Relaxed structures: Cd2ZnTe3

In Cd2ZnTe3, one Zn atom in 5 was replaced by Al, V or Ga. All runs used one cell of 30 atoms, in which the atoms and the lattice relaxed.

Al substituting for Zn in Cd2ZnTe3 (I-4m2), 1 in 5, relaxed in PBEsol (VASP):
{"group": "I-4", "cell": {"a": 10.081, "c": 19.216}, "sites": [["Al", "2a", 0, 0, 0], ["Cd", "4e", 0, 0, 0.3381], ["Cd", "8g", 0.0979, 0.6989, 0.1637], ["Cd", "8g", 0.1027, 0.6992, 0.8366], ["Te", "2d", 0, 0.5, 0.75], ["Te", "4f", 0, 0.5, 0.0753], ["Te", "8g", 0.1002, 0.1993, 0.2507], ["Te", "8g", 0.1005, 0.1997, 0.5747], ["Te", "8g", 0.101, 0.2024, 0.9248], ["Zn", "8g", 0.0968, 0.7011, 0.4985]]}

V substituting for Zn in Cd2ZnTe3 (I-4m2), 1 in 5, spin-polarized, relaxed in PBEsol (VASP):
{"group": "I-4", "cell": {"a": 10.08, "c": 19.032}, "sites": [["Cd", "4e", 0, 0, 0.3366], ["Cd", "8g", 0.0989, 0.6999, 0.838], ["Cd", "8g", 0.1011, 0.7, 0.1626], ["Te", "2d", 0, 0.5, 0.75], ["Te", "4f", 0, 0.5, 0.0751], ["Te", "8g", 0.1001, 0.1996, 0.2492], ["Te", "8g", 0.1017, 0.1986, 0.5753], ["Te", "8g", 0.1024, 0.2037, 0.9271], ["V", "2a", 0, 0, 0], ["Zn", "8g", 0.0948, 0.7016, 0.4996]]}

Ga substituting for Zn in Cd2ZnTe3 (I-4m2), 1 in 5, relaxed in PBEsol (VASP):
{"group": "I-4", "cell": {"a": 10.088, "c": 19.172}, "sites": [["Cd", "4e", 0, 0, 0.3375], ["Cd", "8g", 0.1013, 0.6981, 0.1634], ["Cd", "8g", 0.1021, 0.6989, 0.8367], ["Ga", "2a", 0, 0, 0], ["Te", "2d", 0, 0.5, 0.75], ["Te", "4f", 0, 0.5, 0.0752], ["Te", "8g", 0.0983, 0.199, 0.2494], ["Te", "8g", 0.1035, 0.1979, 0.5749], ["Te", "8g", 0.1039, 0.2093, 0.923], ["Zn", "8g", 0.0935, 0.7008, 0.4999]]}
